Relaxed structures: Ba2Lu2O5

In Ba2Lu2O5, one O atom in 20 (6-fold site) was replaced by N, S or Cl. All runs used one cell of 36 atoms, in which the atoms and the lattice relaxed.

N substituting for O (6-fold site) in Ba2Lu2O5 (P4/mmm), 1 in 20, spin-polarized, relaxed in r2SCAN:
{"group": "I4/mmm", "cell": {"a": 8.608, "c": 16.744}, "sites": [["Ba", "8f", 0.25, 0.25, 0.25], ["Ba", "8h", 0.2495, 0.2495, 0], ["Lu", "4e", 0, 0, 0.1257], ["Lu", "4e", 0, 0, 0.3773], ["Lu", "8g", 0, 0.5, 0.123], ["N", "2a", 0, 0, 0], ["O", "2b", 0, 0, 0.5], ["O", "4c", 0, 0.5, 0], ["O", "16n", 0, 0.2501, 0.3569], ["O", "16n", 0, 0.2506, 0.1453]]}

N substituting for O (6-fold site) in Ba2Lu2O5 (P4/mmm), 1 in 20, spin-polarized, relaxed in PBEsol:
{"group": "I4/mmm", "cell": {"a": 8.541, "c": 16.646}, "sites": [["Ba", "8f", 0.25, 0.25, 0.25], ["Ba", "8h", 0.2469, 0.2469, 0.5], ["Lu", "4e", 0, 0, 0.1228], ["Lu", "4e", 0, 0, 0.3746], ["Lu", "8g", 0, 0.5, 0.1233], ["N", "2b", 0, 0, 0.5], ["O", "2a", 0, 0, 0], ["O", "4c", 0, 0.5, 0], ["O", "16n", 0, 0.2501, 0.1443], ["O", "16n", 0, 0.251, 0.3536]]}

S substituting for O (6-fold site) in Ba2Lu2O5 (P4/mmm), 1 in 20, relaxed in r2SCAN:
{"group": "I4/mmm", "cell": {"a": 8.62, "c": 17.198}, "sites": [["Ba", "8f", 0.25, 0.25, 0.25], ["Ba", "8h", 0.2361, 0.2361, 0], ["Lu", "4e", 0, 0, 0.1205], ["Lu", "4e", 0, 0, 0.3589], ["Lu", "8g", 0, 0.5, 0.1223], ["O", "2a", 0, 0, 0], ["O", "4c", 0, 0.5, 0], ["O", "16n", 0, 0.2494, 0.1343], ["O", "16n", 0, 0.2529, 0.3429], ["S", "2b", 0, 0, 0.5]]}

S substituting for O (6-fold site) in Ba2Lu2O5 (P4/mmm), 1 in 20, relaxed in PBEsol:
{"group": "I4/mmm", "cell": {"a": 8.569, "c": 17.026}, "sites": [["Ba", "8f", 0.25, 0.25, 0.25], ["Ba", "8h", 0.236, 0.236, 0.5], ["Lu", "4e", 0, 0, 0.1417], ["Lu", "4e", 0, 0, 0.3788], ["Lu", "8g", 0, 0.5, 0.1228], ["O", "2b", 0, 0, 0.5], ["O", "4c", 0, 0.5, 0], ["O", "16n", 0, 0.2494, 0.3651], ["O", "16n", 0, 0.253, 0.1579], ["S", "2a", 0, 0, 0]]}

Cl substituting for O (6-fold site) in Ba2Lu2O5 (P4/mmm), 1 in 20, spin-polarized, relaxed in r2SCAN:
{"group": "I4/mmm", "cell": {"a": 8.66, "c": 16.981}, "sites": [["Ba", "8f", 0.25, 0.25, 0.25], ["Ba", "8h", 0.2308, 0.2308, 0.5], ["Cl", "2a", 0, 0, 0], ["Lu", "4e", 0, 0, 0.1467], ["Lu", "4e", 0, 0, 0.3758], ["Lu", "8g", 0, 0.5, 0.1218], ["O", "2b", 0, 0, 0.5], ["O", "4c", 0, 0.5, 0], ["O", "16n", 0, 0.25, 0.3681], ["O", "16n", 0, 0.2523, 0.1526]]}

Cl substituting for O (6-fold site) in Ba2Lu2O5 (P4/mmm), 1 in 20, spin-polarized, relaxed in PBEsol:
{"group": "I4/mmm", "cell": {"a": 8.613, "c": 16.815}, "sites": [["Ba", "8f", 0.25, 0.25, 0.25], ["Ba", "8h", 0.2293, 0.2293, 0], ["Cl", "2b", 0, 0, 0.5], ["Lu", "4e", 0, 0, 0.1251], ["Lu", "4e", 0, 0, 0.3528], ["Lu", "8g", 0, 0.5, 0.1224], ["O", "2a", 0, 0, 0], ["O", "4c", 0, 0.5, 0], ["O", "16n", 0, 0.25, 0.1311], ["O", "16n", 0, 0.2526, 0.3456]]}
